Relaxed structures: ZrSe3

The amount of Bi in ZrSe3 was varied, by putting it in place of one Se atom (site 3 of 3) in cells of 32, 16 and 8 atoms. In each cell the atoms and the lattice relaxed.

ZrSe3 (P21/m), relaxed in vdW-DF2 (VASP):
{"group": "P2_1/m", "cell": {"a": 5.68, "b": 3.886, "c": 9.893, "beta": 96.78}, "sites": [["Se", "2e", 0.0333, 0.75, 0.8223], ["Se", "2e", 0.2613, 0.25, 0.5517], ["Se", "2e", 0.3934, 0.25, 0.1722], ["Zr", "2e", 0.2186, 0.75, 0.3451]]}

ZrSe3 (P21/m), relaxed in HSE06+D3(BJ) (our DFT code):
{"group": "P2_1/m", "cell": {"a": 5.309, "b": 3.703, "c": 9.214, "beta": 97.51}, "sites": [["Se", "2e", 0.052, 0.75, 0.8312], ["Se", "2e", 0.2632, 0.25, 0.5561], ["Se", "2e", 0.3864, 0.25, 0.1588], ["Zr", "2e", 0.2139, 0.75, 0.3396]]}

Bi substituting for Se (site 3 of 3) in ZrSe3 (P21/m), 4.17% Bi, relaxed in r2SCAN+D3(BJ) (our DFT code):
32
Lattice="-5.4014 7.4406 0.0002 -5.4014 -7.4406 0.0002 4.1696 0 9.4774" pbc="T T T"
Se -3.531 -2.833 1.615
Se -5.967 -2.679 1.599
Se -3.396 0.824 1.563
Se -0.566 0.819 1.599
Se -8.933 0.972 1.615
Se -5.833 0.975 1.641
Se -5.833 4.605 1.641
Se -3.396 4.757 1.563
Zr -4.839 -4.65 3.126
Zr -4.506 2.79 3.127
Zr -4.669 -0.927 3.243
Zr 0.733 -0.933 3.243
Bi -1.974 -4.65 3.889
Se -1.973 2.79 4.24
Se -1.97 -1.075 4.254
Se -7.371 -0.785 4.254
Se -4.65 -2.822 5.237
Se -4.683 0.963 5.239
Se 0.751 0.961 5.237
Se -4.683 4.618 5.239
Zr -1.968 0.917 6.249
Zr -1.968 4.664 6.249
Zr -1.972 -6.569 6.425
Zr -1.972 -2.732 6.425
Se -0.754 2.79 7.802
Se -0.751 -4.65 7.901
Se -6.089 -0.98 7.865
Se 2.167 -0.984 7.892
Se -3.235 -0.876 7.893
Se -0.688 -0.88 7.865
Se -3.1 2.79 7.9
Se -3.112 -4.65 8.015

Bi substituting for Se (site 3 of 3) in ZrSe3 (P21/m), 4.17% Bi, relaxed in rVV10 (our DFT code):
32
Lattice="-5.4683 7.5228 -0.0127 -5.4683 -7.5228 -0.0127 4.244 0 9.5614" pbc="T T T"
Se -3.397 0.844 1.549
Se -3.397 4.798 1.549
Se -3.523 -2.87 1.591
Se -6.049 -2.716 1.578
Se -0.581 0.835 1.591
Se -8.991 0.989 1.578
Se -5.928 0.997 1.632
Se -5.928 4.645 1.632
Zr -4.906 -4.702 3.119
Zr -4.524 2.821 3.136
Zr -4.711 -0.939 3.225
Zr -4.711 6.581 3.225
Bi -1.992 -4.702 3.881
Se -1.979 -1.074 4.293
Se -7.447 -0.807 4.28
Se -1.98 2.821 4.282
Se -4.69 -2.845 5.255
Se -4.727 0.96 5.259
Se 0.778 0.964 5.268
Se -4.727 4.682 5.259
Zr -1.978 0.951 6.353
Zr -1.978 4.691 6.353
Zr -1.98 -6.651 6.505
Zr -1.98 -2.753 6.505
Se -0.675 -4.702 7.93
Se -6.129 -0.993 7.946
Se -3.245 2.821 7.946
Se -0.692 2.821 7.912
Se -3.263 -4.702 7.985
Se 2.189 -0.995 8.005
Se -3.279 -0.885 7.993
Se -0.661 -0.888 7.958

Bi substituting for Se (site 3 of 3) in ZrSe3 (P21/m), 4.17% Bi, relaxed in vdW-DF2 (VASP):
32
Lattice="-5.68 7.706 -0.0322 -5.68 -7.706 -0.0322 4.4415 0 9.9348" pbc="T T T"
Se -3.69 -2.935 1.713
Se -6.202 -2.777 1.688
Se -3.545 0.855 1.669
Se -0.522 0.851 1.72
Se -9.37 1.008 1.681
Se -6.061 1.013 1.73
Se -6.061 4.767 1.73
Se -3.545 4.924 1.669
Zr -5.048 -4.816 3.269
Zr -4.699 2.89 3.275
Zr -4.871 -0.961 3.383
Zr 0.809 -0.966 3.415
Bi -2.043 -4.816 4.071
Se -7.719 -0.827 4.43
Se -2.041 2.89 4.44
Se -2.039 -1.1 4.462
Se -4.875 -2.915 5.425
Se -4.882 0.988 5.426
Se -4.882 4.791 5.426
Se 0.805 0.988 5.457
Zr -2.05 0.953 6.505
Zr -2.05 4.827 6.505
Zr -2.055 -6.817 6.685
Zr -2.055 -2.816 6.685
Se -6.426 -1.016 8.145
Se -0.808 2.89 8.114
Se -0.805 -4.816 8.195
Se 2.319 -1.019 8.219
Se -3.361 -0.907 8.187
Se -0.746 -0.911 8.178
Se -3.244 2.89 8.183
Se -3.256 -4.816 8.278

Bi substituting for Se (site 3 of 3) in ZrSe3 (P21/m), 8.33% Bi, relaxed in r2SCAN+D3(BJ) (our DFT code):
16
Lattice="-5.3783 3.7124 0.0041 5.3783 3.7124 -0.0041 1.2353 -3.7124 -9.541" pbc="T T T"
Se 3.151 0.863 -7.985
Se -2.227 0.994 -7.981
Se 0.711 -2.865 -7.927
Se 0.711 1.009 -7.927
Zr 1.833 -0.928 -6.397
Zr 2.08 2.784 -6.375
Bi -0.748 2.784 -5.489
Se -0.723 -0.928 -5.213
Se 1.98 0.923 -4.314
Se 1.98 4.646 -4.314
Zr -0.714 0.88 -3.016
Zr -0.714 4.688 -3.016
Se -2.034 2.784 -1.593
Se 0.627 2.784 -1.644
Se 3.324 2.784 -1.557
Se 0.647 6.497 -1.577

Bi substituting for Se (site 3 of 3) in ZrSe3 (P21/m), 8.33% Bi, relaxed in rVV10 (our DFT code):
16
Lattice="-5.5261 3.7597 -0.0409 5.5261 3.7597 0.0409 1.1896 -3.7597 -9.5257" pbc="T T T"
Se 3.198 0.89 -7.983
Se -2.328 0.99 -8.024
Se 0.604 1.052 -7.881
Se 6.13 0.828 -7.84
Zr 1.809 -0.94 -6.433
Zr 2.105 2.82 -6.343
Bi -0.885 2.82 -5.568
Se -0.772 -0.94 -5.215
Se 2.039 0.921 -4.291
Se 2.039 4.718 -4.291
Zr -0.741 0.877 -2.999
Zr -0.741 4.763 -2.999
Se 0.639 2.82 -1.66
Se -2.107 2.82 -1.6
Se 3.399 2.82 -1.495
Se 0.654 6.579 -1.544

Bi substituting for Se (site 3 of 3) in ZrSe3 (P21/m), 8.33% Bi, relaxed in vdW-DF2 (VASP):
16
Lattice="-5.6834 3.8376 -0.0353 5.6834 3.8376 0.0353 1.2352 -3.8376 -9.9993" pbc="T T T"
Se -2.418 1.019 -8.353
Se 3.266 0.9 -8.318
Se 0.765 -2.959 -8.248
Se 0.765 1.041 -8.248
Zr 1.918 -0.959 -6.668
Zr 2.173 2.878 -6.632
Bi -0.833 2.878 -5.726
Se -0.79 -0.959 -5.464
Se 2.065 0.954 -4.543
Se 2.065 4.802 -4.543
Zr -0.798 0.913 -3.183
Zr -0.798 4.844 -3.183
Se 0.577 2.878 -1.779
Se -2.168 2.878 -1.746
Se 3.504 2.878 -1.659
Se 0.591 6.716 -1.701

Bi substituting for Se (site 3 of 3) in ZrSe3 (P21/m), 16.7% Bi, relaxed in r2SCAN+D3(BJ) (our DFT code):
8
Lattice="0 -3.6905 0 -5.5043 0 0.0085 1.2698 0 -9.7909" pbc="T T T"
Se -2.308 -2.768 -8.223
Se 0.775 -2.768 -8.183
Zr -3.495 -0.923 -6.63
Bi -0.744 -0.923 -5.411
Se -3.476 -2.768 -4.56
Zr -0.736 -2.768 -2.925
Se -4.815 -0.923 -1.612
Se -2.138 -0.923 -1.586

Bi substituting for Se (site 3 of 3) in ZrSe3 (P21/m), 16.7% Bi, relaxed in rVV10 (our DFT code):
8
Lattice="0 -3.7398 0 -5.6017 0 -0.0008 1.2756 0 -9.854" pbc="T T T"
Se -2.307 -2.805 -8.284
Se 0.737 -2.805 -8.235
Zr -3.564 -0.935 -6.715
Bi -0.769 -0.935 -5.47
Se -3.54 -2.805 -4.597
Zr -0.762 -2.805 -2.927
Se -4.912 -0.935 -1.617
Se -2.188 -0.935 -1.574

Bi substituting for Se (site 3 of 3) in ZrSe3 (P21/m), 16.7% Bi, relaxed in vdW-DF2 (VASP):
8
Lattice="0 -3.8137 0 -5.8374 0 0.0663 1.4485 0 -10.3439" pbc="T T T"
Se -2.346 -2.86 -8.642
Se 0.971 -2.86 -8.566
Zr -3.527 -0.953 -6.968
Bi -0.62 -0.953 -5.635
Se -3.424 -2.86 -4.884
Zr -0.951 -2.86 -3.049
Se -5.28 -0.953 -1.685
Se -2.379 -0.953 -1.682

Bi substituting for Se (site 3 of 3) in ZrSe3 (P21/m), 16.7% Bi, relaxed in HSE06+D3(BJ) (our DFT code):
8
Lattice="0 -3.6292 0 -5.3747 0 0.0073 1.2384 0 -9.4424" pbc="T T T"
Se -2.218 -2.722 -7.976
Se 0.702 -2.722 -7.94
Zr -3.424 -0.907 -6.422
Bi -0.74 -0.907 -5.254
Se -3.391 -2.722 -4.347
Zr -0.709 -2.722 -2.828
Se -4.661 -0.907 -1.51
Se -2.104 -0.907 -1.464
